Crystal record: Y2RuNiGa4 (Amm2)

This crystal was modelled from Y2RuPtGa4 (Amm2) by replacing Pt by Ni.

How was it computed?
Our DFT code relaxed the cell in r2SCAN, with our DFT code's soft PAW datasets, plane waves to 500 eV, Gaussian smearing of 0.1 eV. A copy was also relaxed with the hybrid HSE06 (our DFT code) and PBEsol (our DFT code).

Computing times, on virtual CPUs of a shared AMD EPYC server
Method | k-points | One run
r2SCAN (our DFT code) | 6×9×9 | 2.1 min on 1 CPU
r2SCAN (VASP) | 6×9×9 | not given
PBEsol (our DFT code) | 6×9×9 | 93 s on 1 CPU
r2SCAN (our DFT code, second run) | 6×9×9 | 72 s on 1 CPU
HSE06 (our DFT code) | 5×7×7 | 2.2 min on 6 CPUs
HSE03+SOC (our DFT code) | 5×7×7 | 5.2 min on 16 CPUs
One run is the wall time to compute the 8-atom cell from scratch, at fixed geometry with those k-points, plus any analysis of its bands, orbitals and charges, which differs between methods.

The properties listed below are for a state with no moment on Ni. HSE06 tends to make a metal's bands too wide and its moments too large, so a GGA is often nearer to measurement. The density of states is a broadened average over interpolated bands, and can be 20% or more from the value at the Fermi level itself.

Where are the atoms?
data_Y2RuNiGa4
_symmetry_space_group_name_H-M 'Amm2'
_symmetry_Int_Tables_number 38
_cell_length_a 6.803
_cell_length_b 4.11
_cell_length_c 10.172
_cell_angle_alpha 90
_cell_angle_beta 90
_cell_angle_gamma 90
loop_
_atom_site_label
_atom_site_fract_x
_atom_site_fract_y
_atom_site_fract_z
Ga1 0.2042 0 0.7251
Ga2 0.3133 0 0.4307
Y1 0 0 0.0077
Y2 0.5 0 0.1473
Ru1 0 0 0.2883
Ni1 0.5 0 0.8665

What is known of its stability?
At 0 K, PBEsol finds an imaginary vibration in a supercell of 144 atoms, which may only come from too few k-points.

What does the calculation predict?
Property | Method and value
Formation energy (eV/atom) | r2SCAN gives −0.653, HSE06 gives −0.692, PBEsol gives −0.633
Volume per atom (Å³) | r2SCAN gives 17.78, HSE06 gives 17.82, PBEsol gives 17.30
Bulk modulus (GPa) | PBEsol gives 103
Density of states at E_F (states/eV per atom) | r2SCAN gives 0.61, HSE06 gives 0.49, PBEsol gives 0.66
Shear modulus (GPa) | PBEsol gives 32
Debye temperature from elasticity (K) | PBEsol gives 270

It has no band gap in r2SCAN. It has none in HSE06 or HSE03+SOC either.